Relaxed structures: IrSnTe4

A uniaxial stress strained IrSnTe4 along [001]. Positive strain is tensile. Indices refer to the conventional cell of the ordered crystal (C2/m). The atoms and the rest of the lattice relaxed, so that the only stress is the imposed one.

IrSnTe4 (C2/m), relaxed in HSE06 (our DFT code):
{"group": "C2/m", "cell": {"a": 13.199, "b": 4.073, "c": 7.197, "beta": 119.81}, "sites": [["Ir", "2d", 0, 0.5, 0.5], ["Sn", "2a", 0, 0, 0], ["Te", "4i", 0.1209, 0, 0.7548], ["Te", "4i", 0.1368, 0.5, 0.3265]]}

IrSnTe4 (C2/m), relaxed in LDA (SIESTA):
{"group": "C2/m", "cell": {"a": 12.983, "b": 4.057, "c": 7.211, "beta": 122.02}, "sites": [["Ir", "2d", 0, 0.5, 0.5], ["Sn", "2a", 0, 0, 0], ["Te", "4i", 0.1297, 0, 0.7676], ["Te", "4i", 0.1397, 0.5, 0.336]]}

IrSnTe4 (C2/m), +1.5% uniaxial strain along [001], relaxed in r2SCAN (our DFT code):
{"group": "C2/m", "cell": {"a": 13.314, "b": 4.078, "c": 7.343, "beta": 120.09}, "sites": [["Ir", "2d", 0, 0.5, 0.5], ["Sn", "2a", 0, 0, 0], ["Te", "4i", 0.1215, 0, 0.7555], ["Te", "4i", 0.1356, 0.5, 0.3275]]}

IrSnTe4 (C2/m), +1.5% uniaxial strain along [001], relaxed in PBEsol (our DFT code):
{"group": "C2/m", "cell": {"a": 12.873, "b": 4.063, "c": 7.336, "beta": 121.49}, "sites": [["Ir", "2d", 0, 0.5, 0.5], ["Sn", "2a", 0, 0, 0], ["Te", "4i", 0.127, 0, 0.7595], ["Te", "4i", 0.1405, 0.5, 0.3342]]}

IrSnTe4 (C2/m), +1.5% uniaxial strain along [001], relaxed in HSE06 (our DFT code):
{"group": "C2/m", "cell": {"a": 13.139, "b": 4.056, "c": 7.305, "beta": 119.96}, "sites": [["Ir", "2d", 0, 0.5, 0.5], ["Sn", "2a", 0, 0, 0], ["Te", "4i", 0.1213, 0, 0.7542], ["Te", "4i", 0.1367, 0.5, 0.3271]]}

IrSnTe4 (C2/m), +1.5% uniaxial strain along [001], relaxed in LDA (SIESTA):
{"group": "C2/m", "cell": {"a": 12.924, "b": 4.042, "c": 7.318, "beta": 122.22}, "sites": [["Ir", "2d", 0, 0.5, 0.5], ["Sn", "2a", 0, 0, 0], ["Te", "4i", 0.1303, 0, 0.7668], ["Te", "4i", 0.1396, 0.5, 0.3367]]}

IrSnTe4 (C2/m), +3% uniaxial strain along [001], relaxed in r2SCAN (our DFT code):
{"group": "C2/m", "cell": {"a": 13.244, "b": 4.061, "c": 7.453, "beta": 120.12}, "sites": [["Ir", "2d", 0, 0.5, 0.5], ["Sn", "2a", 0, 0, 0], ["Te", "4i", 0.1218, 0, 0.7539], ["Te", "4i", 0.1355, 0.5, 0.3273]]}

IrSnTe4 (C2/m), +3% uniaxial strain along [001], relaxed in PBEsol (our DFT code):
{"group": "C2/m", "cell": {"a": 12.815, "b": 4.049, "c": 7.444, "beta": 121.71}, "sites": [["Ir", "2d", 0, 0.5, 0.5], ["Sn", "2a", 0, 0, 0], ["Te", "4i", 0.1274, 0, 0.7587], ["Te", "4i", 0.1404, 0.5, 0.3349]]}

IrSnTe4 (C2/m), +3% uniaxial strain along [001], relaxed in HSE06 (our DFT code):
{"group": "C2/m", "cell": {"a": 13.081, "b": 4.043, "c": 7.413, "beta": 120.22}, "sites": [["Ir", "2d", 0, 0.5, 0.5], ["Sn", "2a", 0, 0, 0], ["Te", "4i", 0.1219, 0, 0.7536], ["Te", "4i", 0.1367, 0.5, 0.328]]}

IrSnTe4 (C2/m), +3% uniaxial strain along [001], relaxed in LDA (SIESTA):
{"group": "C2/m", "cell": {"a": 12.867, "b": 4.029, "c": 7.426, "beta": 122.49}, "sites": [["Ir", "2d", 0, 0.5, 0.5], ["Sn", "2a", 0, 0, 0], ["Te", "4i", 0.131, 0, 0.7661], ["Te", "4i", 0.1394, 0.5, 0.3375]]}

IrSnTe4 (C2/m), +4.5% uniaxial strain along [001], relaxed in r2SCAN (our DFT code):
{"group": "C2/m", "cell": {"a": 13.176, "b": 4.048, "c": 7.562, "beta": 120.27}, "sites": [["Ir", "2d", 0, 0.5, 0.5], ["Sn", "2a", 0, 0, 0], ["Te", "4i", 0.1224, 0, 0.7525], ["Te", "4i", 0.1354, 0.5, 0.3276]]}

IrSnTe4 (C2/m), +4.5% uniaxial strain along [001], relaxed in PBEsol (our DFT code):
{"group": "C2/m", "cell": {"a": 12.757, "b": 4.039, "c": 7.553, "beta": 122.08}, "sites": [["Ir", "2d", 0, 0.5, 0.5], ["Sn", "2a", 0, 0, 0], ["Te", "4i", 0.1282, 0, 0.758], ["Te", "4i", 0.1403, 0.5, 0.336]]}

IrSnTe4 (C2/m), +4.5% uniaxial strain along [001], relaxed in HSE06 (our DFT code):
{"group": "C2/m", "cell": {"a": 13.023, "b": 4.031, "c": 7.522, "beta": 120.46}, "sites": [["Ir", "2d", 0, 0.5, 0.5], ["Sn", "2a", 0, 0, 0], ["Te", "4i", 0.1225, 0, 0.7527], ["Te", "4i", 0.1365, 0.5, 0.3285]]}

IrSnTe4 (C2/m), +4.5% uniaxial strain along [001], relaxed in LDA (SIESTA):
{"group": "C2/m", "cell": {"a": 12.81, "b": 4.02, "c": 7.534, "beta": 122.84}, "sites": [["Ir", "2d", 0, 0.5, 0.5], ["Sn", "2a", 0, 0, 0], ["Te", "4i", 0.1318, 0, 0.7653], ["Te", "4i", 0.1392, 0.5, 0.3385]]}

IrSnTe4 (C2/m), +4.5% uniaxial strain along [001], other dimensions held, relaxed in r2SCAN (our DFT code):
{"group": "C2/m", "cell": {"a": 13.535, "b": 4.096, "c": 7.56, "beta": 121.18}, "sites": [["Ir", "2d", 0, 0.5, 0.5], ["Sn", "2a", 0, 0, 0], ["Te", "4i", 0.1201, 0, 0.7549], ["Te", "4i", 0.1328, 0.5, 0.3308]]}

IrSnTe4 (C2/m), +4.5% uniaxial strain along [001], other dimensions held, relaxed in PBEsol (our DFT code):
{"group": "C2/m", "cell": {"a": 13.091, "b": 4.08, "c": 7.553, "beta": 122.47}, "sites": [["Ir", "2d", 0, 0.5, 0.5], ["Sn", "2a", 0, 0, 0], ["Te", "4i", 0.1254, 0, 0.7581], ["Te", "4i", 0.1381, 0.5, 0.3379]]}

IrSnTe4 (C2/m), +4.5% uniaxial strain along [001], other dimensions held, relaxed in HSE06 (our DFT code):
{"group": "C2/m", "cell": {"a": 13.349, "b": 4.073, "c": 7.52, "beta": 120.93}, "sites": [["Ir", "2d", 0, 0.5, 0.5], ["Sn", "2a", 0, 0, 0], ["Te", "4i", 0.1197, 0, 0.7531], ["Te", "4i", 0.134, 0.5, 0.3301]]}

IrSnTe4 (C2/m), +4.5% uniaxial strain along [001], other dimensions held, relaxed in LDA (SIESTA):
{"group": "C2/m", "cell": {"a": 13.145, "b": 4.056, "c": 7.535, "beta": 123.14}, "sites": [["Ir", "2d", 0, 0.5, 0.5], ["Sn", "2a", 0, 0, 0], ["Te", "4i", 0.1288, 0, 0.765], ["Te", "4i", 0.1375, 0.5, 0.3406]]}
